Relaxed structures: In3GaO6

Shear strain was applied to In3GaO6 between [0001] and [11-20]. The strain is the decrease of the right angle between them, in hundredths of a radian. Only the atoms relaxed in the strained cells.

In3GaO6 (R3), +1.12% shear strain between [0001] and [11-20], relaxed in PBE (VASP):
10
Lattice="-4.8009 2.7004 1.5746 -4.8162 -0.027 -3.1493 -4.8315 -2.7543 1.5746" pbc="T T T"
O -5.972 -1.2 -1.603
O -8.443 0.681 -1.625
O -5.954 1.942 -0.205
In -12.443 -0.07 -0.001
Ga -9.353 -0.049 -0.001
In -5.165 -0.031 0.001
In -2.052 -0.008 0.001
O -8.457 -1.819 0.184
O -8.438 0.994 1.438
O -5.966 -0.845 1.812

In3GaO6 (R3), +2.25% shear strain between [0001] and [11-20], relaxed in PBE (VASP):
10
Lattice="-4.7855 2.6731 1.5746 -4.8162 -0.0542 -3.1493 -4.8469 -2.7815 1.5746" pbc="T T T"
O -5.98 -1.235 -1.599
O -8.44 0.636 -1.626
O -5.945 1.91 -0.205
In -12.444 -0.141 -0.001
Ga -9.353 -0.099 -0.002
In -5.165 -0.062 0.001
In -2.052 -0.016 0.002
O -8.468 -1.868 0.185
O -8.429 0.944 1.434
O -5.967 -0.882 1.811

In3GaO6 (R3), +3.38% shear strain between [0001] and [11-20], relaxed in PBE (VASP):
10
Lattice="-4.7701 2.6459 1.5746 -4.8162 -0.0814 -3.1493 -4.8623 -2.8087 1.5746" pbc="T T T"
O -5.988 -1.269 -1.595
O -8.438 0.591 -1.627
O -5.935 1.878 -0.204
In -12.444 -0.213 -0.002
Ga -9.352 -0.149 -0.003
In -5.165 -0.094 0.002
In -2.051 -0.024 0.004
O -8.479 -1.917 0.186
O -8.421 0.894 1.43
O -5.969 -0.918 1.81
